Monoclinic TiSnTe6 from first principles

This crystal was derived from ZrTe3 (P21/m) by replacing 50% of the Zr by Ti in an ordered pattern, then replacing Zr by Sn.

rVV10: plane-wave DFT (our DFT code), gave the structure

Computing times, on virtual CPUs of a shared AMD EPYC server
Method | k-points | One run
rVV10 (our DFT code) | 6×10×4 | 1.9 min on 1 CPU
OFR2 (VASP) | 6×10×4 | not given
PBEsol+DMFT (w2dynamics) | 10×6×4 | not given
One run is the wall time to compute the 8-atom cell from scratch, at fixed geometry with those k-points, plus any analysis of its bands, orbitals and charges, which differs between methods. DMFT's k-points and times are for primitive cells, which can have fewer atoms, and one run covers its bands and all the iterations of its loop.

The density of states is a broadened average over interpolated bands, and can be 20% or more from the value at the Fermi level itself. The geometry comes from the rVV10 functional, which tends to make lattice constants too large, by up to about 3%.

Formation energy (eV/atom): rVV10 gives −0.198
Volume per atom (Å³): rVV10 gives 31.22
Density of states at E_F (states/eV per atom): rVV10 gives 0.53
Highest phonon at Γ (cm⁻¹): rVV10 gives 228

It has no band gap in rVV10, and the states at the Fermi level are mainly Te p. r2SCAN+rVV10 in our DFT code has no result, as its relaxation didn't settle in 14 steps. Dynamical mean-field theory (PBEsol+DMFT in w2dynamics; U = 3.7 eV and J = 0.57 eV on Ti d; a static U of 2 eV on Te p) describes the paramagnet at 600 K. Such results depend on U and J, and some true Mott insulators stay metals. The paramagnet is a Fermi liquid. It has a mass enhancement of 1.0 and no large unscreened d moment.

At 0 K, rVV10 finds a vibration that is very soft or unstable.

data_TiSnTe6
_symmetry_space_group_name_H-M 'Pm'
_symmetry_Int_Tables_number 6
_cell_length_a 6.09
_cell_length_b 3.834
_cell_length_c 10.697
_cell_angle_alpha 90
_cell_angle_beta 90.1
_cell_angle_gamma 90
loop_
_atom_site_label
_atom_site_fract_x
_atom_site_fract_y
_atom_site_fract_z
Ti1 0.2504 0 0.671
Sn1 0.7579 0.5 0.3514
Te1 0.0204 0 0.1345
Te2 0.0186 0.5 0.8241
Te3 0.4659 0 0.1408
Te4 0.4823 0.5 0.825
Te5 0.7527 0 0.5794
Te6 0.2518 0.5 0.4737